Relaxed structures: HfSe2

In a sheet of HfSe2, a fraction x of the Se atoms was replaced by S. Every composition used one cell of 9 atoms with 6 of these sites, and the atoms and the in-plane lattice relaxed.

A sheet of Hf3Se5S, relaxed in PBEsol (VASP):
9
Lattice="5.5298 3.1926 0 -5.5298 3.1926 0 0 0 16.1337" pbc="T T F"
Se -3.687 2.128 6.466
Se 3.687 2.128 6.466
S 0 2.128 6.66
Hf 0 0.021 8.041
Hf -1.825 3.182 8.041
Hf 1.825 3.182 8.041
Se -3.673 4.249 9.629
Se 3.673 4.249 9.629
Se 0 4.273 9.629

A sheet of Hf3Se2S4, relaxed in PBEsol (VASP):
9
Lattice="5.4396 3.1422 0 -5.4396 3.1422 0 0 0 16.0509" pbc="T T F"
Se -3.626 2.11 6.411
S 0.014 2.087 6.603
S 3.613 2.087 6.603
Hf -1.78 3.142 8.025
Hf 1.813 3.142 8.025
Hf 5.406 3.142 8.025
S -1.827 1.055 9.448
S 0.014 4.198 9.448
Se -3.626 4.174 9.64

A sheet of HfS2, relaxed in PBEsol (VASP):
9
Lattice="5.385 3.109 0 -5.385 3.109 0 0 0 15.9957" pbc="T T F"
S -3.59 2.073 6.553
S 0 2.073 6.553
S 3.59 2.073 6.553
Hf 0 0 7.998
Hf -1.795 3.109 7.998
Hf 1.795 3.109 7.998
S -1.795 1.036 9.443
S 1.795 1.036 9.443
S 0 4.145 9.443
